Relaxed structures: Cu2ZnSnSe4

Shear strain was applied to Cu2ZnSnSe4 between [100] and [001]. The strain is the decrease of the right angle between them, in hundredths of a radian. Only the atoms relaxed in the strained cells.

Cu2ZnSnSe4 (I-4), relaxed in SOGGA (VASP):
{"group": "I-4", "cell": {"a": 5.64, "c": 11.279}, "sites": [["Cu", "2a", 0, 0, 0], ["Cu", "2d", 0, 0.5, 0.75], ["Se", "8g", 0.2291, 0.2608, 0.8807], ["Sn", "2c", 0, 0.5, 0.25], ["Zn", "2b", 0, 0, 0.5]]}

Cu2ZnSnSe4 (I-4), relaxed in BLYP+D3 (SIESTA):
{"group": "I-4", "cell": {"a": 5.731, "c": 11.461}, "sites": [["Cu", "2a", 0, 0, 0], ["Cu", "2d", 0, 0.5, 0.75], ["Se", "8g", 0.2309, 0.2625, 0.8813], ["Sn", "2c", 0, 0.5, 0.25], ["Zn", "2b", 0, 0, 0.5]]}

Cu2ZnSnSe4 (I-4), +1.5% shear strain between [100] and [001], relaxed in r2SCAN (VASP):
8
Lattice="2.8926 5.7145 2.8499 -2.8071 5.6718 -2.8499 -2.8926 -5.7145 2.8499" pbc="T T T"
Cu -2.806 5.672 -2.841
Cu -2.83 2.825 0.013
Zn 0.046 5.693 0.004
Se -4.214 1.335 1.323
Se -1.487 4.317 1.364
Se -1.34 -1.38 1.467
Se 1.426 7.072 1.513
Sn 0.019 2.847 2.856

Cu2ZnSnSe4 (I-4), +1.5% shear strain between [100] and [001], relaxed in PBEsol (GPAW):
8
Lattice="2.8756 5.6839 2.8331 -2.7906 5.6415 -2.8331 -2.8756 -5.6839 2.8331" pbc="T T T"
Cu -2.789 5.642 -2.823
Cu -2.813 2.81 0.013
Zn 0.045 5.663 0.005
Se -4.18 1.319 1.299
Se -1.494 4.301 1.347
Se -1.316 -1.365 1.466
Se 1.409 7.027 1.519
Sn 0.019 2.832 2.839

Cu2ZnSnSe4 (I-4), +1.5% shear strain between [100] and [001], relaxed in SOGGA (VASP):
8
Lattice="2.8621 5.6602 2.8198 -2.7775 5.6179 -2.8198 -2.8621 -5.6602 2.8198" pbc="T T T"
Cu -2.776 5.619 -2.809
Cu -2.8 2.798 0.013
Zn 0.044 5.639 0.006
Se -4.158 1.313 1.285
Se -1.496 4.285 1.339
Se -1.302 -1.358 1.46
Se 1.402 6.996 1.52
Sn 0.019 2.82 2.825

Cu2ZnSnSe4 (I-4), +1.5% shear strain between [100] and [001], relaxed in BLYP+D3 (SIESTA):
8
Lattice="2.9085 5.7527 2.8656 -2.8226 5.7098 -2.8656 -2.9085 -5.7527 2.8656" pbc="T T T"
Cu 0.001 0.002 0.011
Cu -2.847 2.843 0.015
Zn 0.048 5.73 0.007
Se -4.216 1.327 1.316
Se -1.51 4.362 1.349
Se -1.332 -1.373 1.492
Se 1.413 7.104 1.534
Sn 0.018 2.866 2.871

Cu2ZnSnSe4 (I-4), +3% shear strain between [100] and [001], relaxed in r2SCAN (VASP):
8
Lattice="2.9353 5.7359 2.8499 -2.7644 5.6505 -2.8499 -2.9353 -5.7359 2.8499" pbc="T T T"
Cu -2.761 5.651 -2.831
Cu -2.811 2.803 0.025
Zn 0.09 5.693 0.012
Se -4.203 1.301 1.316
Se -1.455 4.307 1.354
Se -1.35 -1.392 1.457
Se 1.479 7.085 1.506
Sn 0.038 2.847 2.862

Cu2ZnSnSe4 (I-4), +3% shear strain between [100] and [001], relaxed in PBEsol (GPAW):
8
Lattice="2.9181 5.7052 2.8331 -2.7481 5.6202 -2.8331 -2.9181 -5.7052 2.8331" pbc="T T T"
Cu -2.745 5.621 -2.813
Cu -2.794 2.788 0.027
Zn 0.089 5.662 0.011
Se -4.17 1.287 1.292
Se -1.462 4.292 1.337
Se -1.326 -1.377 1.457
Se 1.462 7.038 1.511
Sn 0.038 2.832 2.845

Cu2ZnSnSe4 (I-4), +3% shear strain between [100] and [001], relaxed in SOGGA (VASP):
8
Lattice="2.9043 5.6814 2.8198 -2.7352 5.5968 -2.8198 -2.9043 -5.6814 2.8198" pbc="T T T"
Cu -2.732 5.598 -2.799
Cu -2.781 2.776 0.028
Zn 0.09 5.638 0.011
Se -4.149 1.28 1.278
Se -1.463 4.276 1.329
Se -1.311 -1.37 1.45
Se 1.454 7.008 1.512
Sn 0.038 2.82 2.831

Cu2ZnSnSe4 (I-4), +3% shear strain between [100] and [001], relaxed in BLYP+D3 (SIESTA):
8
Lattice="2.9515 5.7742 2.8656 -2.7796 5.6883 -2.8656 -2.9515 -5.7742 2.8656" pbc="T T T"
Cu 0 0.003 0.021
Cu -2.826 2.823 0.033
Zn 0.093 5.728 0.01
Se -4.208 1.294 1.307
Se -1.474 4.354 1.34
Se -1.34 -1.387 1.482
Se 1.464 7.116 1.524
Sn 0.038 2.865 2.879

Cu2ZnSnSe4 (I-4), +4.5% shear strain between [100] and [001], relaxed in r2SCAN (VASP):
8
Lattice="2.9781 5.7572 2.8499 -2.7216 5.6291 -2.8499 -2.9781 -5.7572 2.8499" pbc="T T T"
Cu -2.717 5.63 -2.822
Cu -2.791 2.781 0.039
Zn 0.136 5.693 0.016
Se -4.194 1.268 1.309
Se -1.422 4.299 1.344
Se -1.359 -1.405 1.448
Se 1.532 7.097 1.498
Sn 0.058 2.848 2.868

Cu2ZnSnSe4 (I-4), +4.5% shear strain between [100] and [001], relaxed in PBEsol (GPAW):
8
Lattice="2.9606 5.7264 2.8331 -2.7056 5.599 -2.8331 -2.9606 -5.7264 2.8331" pbc="T T T"
Cu -2.701 5.6 -2.803
Cu -2.774 2.766 0.04
Zn 0.135 5.662 0.016
Se -4.16 1.254 1.285
Se -1.43 4.284 1.327
Se -1.335 -1.39 1.447
Se 1.514 7.05 1.504
Sn 0.057 2.833 2.851

Cu2ZnSnSe4 (I-4), +4.5% shear strain between [100] and [001], relaxed in SOGGA (VASP):
8
Lattice="2.9466 5.7025 2.8198 -2.6929 5.5756 -2.8198 -2.9466 -5.7025 2.8198" pbc="T T T"
Cu -2.688 5.577 -2.79
Cu -2.762 2.755 0.042
Zn 0.135 5.638 0.016
Se -4.14 1.247 1.27
Se -1.431 4.268 1.318
Se -1.32 -1.383 1.441
Se 1.506 7.02 1.504
Sn 0.057 2.821 2.837

Cu2ZnSnSe4 (I-4), +4.5% shear strain between [100] and [001], relaxed in BLYP+D3 (SIESTA):
8
Lattice="2.9945 5.7957 2.8656 -2.7366 5.6668 -2.8656 -2.9945 -5.7957 2.8656" pbc="T T T"
Cu -0.002 0.003 0.031
Zn 0.14 5.729 0.013
Cu -2.805 2.801 0.052
Se -4.2 1.26 1.298
Se -1.44 4.346 1.329
Se -1.347 -1.401 1.472
Se 1.515 7.128 1.514
Sn 0.059 2.866 2.886
